Relaxed structures: Ag2CdGeS4

In Ag2CdGeS4, one Ag atom in 8 was replaced by V, Ga or Mo. All runs used one cell of 32 atoms, in which the atoms and the lattice relaxed.

V substituting for Ag in Ag2CdGeS4 (Pmn21), 1 in 8, spin-polarized, relaxed in r2SCAN:
32
Lattice="-0.0491 7.0453 -6.6286 -0.0067 -7.0899 -6.6759 -7.7808 0.046 6.6188" pbc="T T T"
Ag -2.011 1.166 -9.97
Cd -0.086 -2.581 -9.858
S -2.137 -1.233 -9.145
Ag -5.921 -1.242 -6.641
Ag -1.854 -1.24 -6.617
Ge -0.06 2.306 -6.556
Cd -3.954 2.522 -6.531
S -1.813 -5.861 -5.849
S -6.026 1.18 -5.831
S -1.861 1.194 -5.83
S -0.078 4.384 -5.739
S -3.9 -2.276 -5.462
Ag -5.825 1.182 -3.314
Ag -2.034 1.233 -3.31
Ge -3.917 -2.332 -3.22
Ge -3.952 4.766 -3.21
S -2.1 -1.2 -2.524
S -5.75 5.885 -2.477
S -3.864 -4.42 -2.45
S -5.777 -1.224 -2.434
S -3.942 2.67 -2.428
S -7.821 2.315 -2.165
Ge -7.762 -4.736 0.04
Ag -1.96 -1.214 0.001
V -5.866 -1.143 -0.026
Cd -3.908 2.536 0.126
S -7.641 -2.58 0.778
S -6.03 1.157 0.797
S -4.03 -2.203 1.134
Ag -5.729 1.244 3.306
Cd -7.779 -2.445 3.373
S -7.765 2.267 4.488

V substituting for Ag in Ag2CdGeS4 (Pmn21), 1 in 8, spin-polarized, relaxed in PBEsol:
32
Lattice="-0.0394 6.9351 -6.5627 -0.0207 -6.9673 -6.5969 -7.7407 0.0264 6.5441" pbc="T T T"
Ag -2.01 1.145 -9.868
Cd -0.105 -2.523 -9.751
S -2.123 -1.192 -9.004
S -0.061 2.228 -8.736
Ag -5.872 -1.256 -6.543
Ag -1.823 -1.213 -6.52
Ge -0.063 2.288 -6.497
Cd -3.948 2.466 -6.473
S -1.835 -5.82 -5.763
S -5.972 1.121 -5.746
S -1.865 1.175 -5.748
S -0.086 4.385 -5.693
S -3.856 -2.225 -5.438
Ag -5.814 1.182 -3.279
Ag -1.991 1.229 -3.273
Ge -3.904 -2.296 -3.182
Ge -3.927 4.675 -3.171
S -2.082 -1.156 -2.483
S -3.865 -4.403 -2.433
S -5.78 -1.175 -2.386
S -3.917 2.56 -2.409
S -5.723 5.8 -2.416
Ge -7.736 -4.682 0.048
Ag -2.003 -1.235 -0.011
V -5.849 -1.113 -0.031
Cd -3.861 2.464 0.118
S -7.567 -2.469 0.766
S -5.974 1.108 0.786
S -4.049 -2.143 1.081
Ag -5.705 1.196 3.248
Cd -7.732 -2.394 3.338
S -7.705 2.19 4.393

Ga substituting for Ag in Ag2CdGeS4 (Pmn21), 1 in 8, relaxed in r2SCAN:
32
Lattice="0.1661 7.2053 -6.5186 0.0199 -7.3504 -6.6709 -7.7827 -0.0091 6.7053" pbc="T T T"
Ag -1.777 1.086 -9.828
S -1.96 -1.395 -9.147
Ag -1.555 -1.158 -6.617
Ag -5.76 -1.469 -6.486
Cd -3.759 2.593 -6.368
S -1.768 -6.278 -5.836
S -0.008 -3.13 -5.69
S -5.679 0.982 -5.668
S -1.624 1.249 -5.718
S 0.064 4.486 -5.667
S -3.614 -2.353 -5.446
Ge -3.75 -2.476 -3.224
Ag -1.945 1.137 -3.202
Ge -3.817 4.858 -3.153
Cd -7.661 -2.795 -3.061
Ag -5.619 1.024 -3.118
S -2.001 -1.303 -2.474
S -3.756 -4.548 -2.409
S -5.562 -1.43 -2.383
S -3.789 2.762 -2.404
S -5.581 5.963 -2.35
S 0.051 2.26 -2.049
S -7.572 2.213 -1.929
Ag -2.127 -1.343 0.043
Ga -6.459 -0.986 0.051
Ge -7.717 -5.188 0.22
Cd -3.655 2.714 0.155
Ge -7.605 2.387 0.292
S -5.717 1.441 1.023
S -4.207 -2.265 1.124
Cd -7.755 -2.711 3.527
Ag -5.689 1.228 3.534

Ga substituting for Ag in Ag2CdGeS4 (Pmn21), 1 in 8, relaxed in PBEsol:
32
Lattice="0.1324 7.0003 -6.4774 0.0675 -7.1497 -6.6368 -7.7909 0.0383 6.6746" pbc="T T T"
Ag -1.735 1.082 -9.795
S -1.909 -1.335 -9.082
Ag -1.568 -1.159 -6.609
Ag -5.681 -1.405 -6.416
Cd -3.767 2.55 -6.33
S -1.739 -6.119 -5.785
S -1.664 1.188 -5.669
S 0.055 4.437 -5.653
S 0.033 -2.949 -5.617
S -5.69 0.984 -5.593
S -3.567 -2.288 -5.457
Ge -3.7 -2.417 -3.22
Ag -1.913 1.145 -3.203
Cd -7.635 -2.641 -3.07
Ag -5.644 1.019 -3.095
Ge -3.832 4.728 -3.131
S -3.701 -4.494 -2.388
S -5.522 -1.371 -2.356
S -1.967 -1.235 -2.419
S -3.793 2.615 -2.386
S -5.575 5.844 -2.265
S -7.568 2.163 -1.925
Ga -6.587 -0.831 -0.109
Ag -2.158 -1.358 0.055
Cd -3.703 2.585 0.146
Ge -7.693 -4.969 0.238
Ge -7.645 2.369 0.304
S -4.239 -2.14 1.109
S -5.774 1.384 1.074
Ag -5.73 1.257 3.543
Cd -7.727 -2.545 3.557
S -7.744 2.235 4.628

Mo substituting for Ag in Ag2CdGeS4 (Pmn21), 1 in 8, spin-polarized, relaxed in r2SCAN:
32
Lattice="-0.1052 7.0974 -6.8973 -0.0543 -6.8476 -6.6341 -7.7408 -0.0954 6.6697" pbc="T T T"
Ag -2.058 1.1 -10.121
Cd -0.215 -2.376 -9.878
S -2.216 -1.13 -9.071
S -0.208 2.408 -8.907
Cd -4.064 2.791 -6.912
Ag -5.996 -1.048 -6.835
Ge -0.224 2.455 -6.682
Ag -1.971 -1.03 -6.561
S -6.039 1.408 -6.003
S -2.081 1.466 -5.924
S -0.109 4.517 -5.833
S -1.774 -5.629 -5.72
S -4.029 -2.095 -5.464
Ag -5.869 1.403 -3.505
Ge -3.848 4.461 -3.531
Ag -2.072 1.389 -3.397
Ge -3.891 -2.234 -3.252
S -5.65 5.761 -2.67
S -3.907 -4.347 -2.589
S -2.068 -1.098 -2.638
S -5.795 -1.099 -2.547
S -3.999 2.513 -2.259
S -7.723 -4.761 -2.141
Mo -6.038 -1.123 -0.164
Ag -1.686 -1.136 -0.142
Ge -7.751 -4.647 0.089
Cd -3.885 2.417 0.207
S -4.077 -1.801 0.569
S -6.168 1.044 0.683
S -7.662 -2.439 0.875
Ag -5.707 0.936 3.194
Cd -7.645 -2.503 3.564

Mo substituting for Ag in Ag2CdGeS4 (Pmn21), 1 in 8, spin-polarized, relaxed in PBEsol:
32
Lattice="-0.0932 6.9746 -6.7294 -0.0625 -6.8421 -6.5886 -7.6959 -0.049 6.5662" pbc="T T T"
Ag -2.004 1.037 -9.952
Cd -0.245 -2.437 -9.773
S -2.194 -1.166 -8.918
S -0.185 2.309 -8.798
Cd -4.071 2.609 -6.781
Ag -5.93 -1.129 -6.693
Ge -0.201 2.391 -6.555
Ag -1.892 -1.056 -6.446
S -6.015 1.261 -5.861
S -2.061 1.375 -5.792
S -1.827 -5.717 -5.679
S -0.127 4.487 -5.739
S -3.957 -2.117 -5.462
Ag -5.844 1.298 -3.403
Ge -3.837 4.486 -3.446
Ag -2.033 1.383 -3.31
Ge -3.871 -2.249 -3.226
S -3.856 -4.385 -2.587
S -2.058 -1.074 -2.607
S -5.8 -1.135 -2.498
S -5.627 5.737 -2.547
S -3.987 2.474 -2.277
Ag -1.779 -1.156 -0.153
Mo -6.003 -1.103 -0.146
Ge -7.745 -4.634 0.054
Cd -3.835 2.401 0.182
S -4.073 -1.879 0.561
S -6.064 1.017 0.706
S -7.6 -2.377 0.869
Ag -5.655 1.009 3.163
Cd -7.607 -2.421 3.51
S -7.614 2.071 4.382
